Relaxed structures: CrS2

In CrS2, every Cr atom was replaced by V, Nb or Sn. Each began in the structure of CrS2, and the atoms and the lattice relaxed within its symmetry.

SnS2 (P-3m1), relaxed in rVV10:
{"group": "P-3m1", "cell": {"a": 3.742, "c": 5.835}, "sites": [["S", "2d", "1/3", "2/3", 0.2553], ["Sn", "1a", 0, 0, 0]]}

VS2 (P-3m1), held on the lattice of CrS2, spin-polarized, relaxed in rVV10:
{"group": "P-3m1", "cell": {"a": 3.372, "c": 5.388}, "sites": [["S", "2d", "1/3", "2/3", 0.2584], ["V", "1a", 0, 0, 0]]}
